Computed properties of NaYF4 (R-3m)

NaYF4 was modelled from NaScF4 (R-3m; itself made from CaF2 by substitution) by replacing Sc by Y.

The geometry is from PBEsol (Quantum ESPRESSO, 50 Ry cutoff) under symmetry constraints. Values from the machine-learned potential SevenNet-0, SCAN (VASP) and LDA (GPAW) follow a separate relaxation.

Computing times, on virtual CPUs of a shared server
Method | k-points | One run
PBEsol (Quantum ESPRESSO) | 8×8×8 | 2.1 min on 1 CPU
LDA (GPAW) | 8×8×8 | not given
SCAN (VASP) | 8×8×8 | not given
SevenNet-0 | n/a | under 1 s on 1 CPU
One run is the wall time to compute the 6-atom cell from scratch, at fixed geometry with those k-points, plus any analysis of its bands, orbitals and charges, which differs between methods.

data_NaYF4
_symmetry_space_group_name_H-M 'R-3m'
_symmetry_Int_Tables_number 166
_cell_length_a 3.895
_cell_length_b 3.895
_cell_length_c 18.933
_cell_angle_alpha 90
_cell_angle_beta 90
_cell_angle_gamma 120
loop_
_atom_site_label
_atom_site_fract_x
_atom_site_fract_y
_atom_site_fract_z
F1 0 0 0.1391
F2 0 0 0.3872
Na1 0 0 0
Y1 0 0 0.5

Na has 8 F at 2.47 to 2.63 Å; Y has 8 F at 2.14 to 2.31 Å.

At 0 K, PBEsol finds no imaginary vibration at the zone centre.

Band gap (eV): PBEsol gives 6.77, SCAN gives 7.56, LDA gives 6.81
Formation energy (eV/atom): PBEsol gives −3.673, SevenNet-0 gives −3.623, SCAN gives −3.979, LDA gives −3.891
Volume per atom (Å³): PBEsol gives 13.82, SevenNet-0 gives 14.42, SCAN gives 13.51, LDA gives 12.81
Bulk modulus (GPa): PBEsol gives 54, SevenNet-0 gives 50
Harmonic-mean electron mass (m_e): PBEsol gives 0.565, LDA gives 0.559
Shear modulus (GPa): PBEsol gives 32, SevenNet-0 gives 28
Debye temperature from elasticity (K): PBEsol gives 402, SevenNet-0 gives 382

In PBEsol the gap is direct; the valence edge is mainly F p; the conduction edge is mainly Na s, Y s and F s.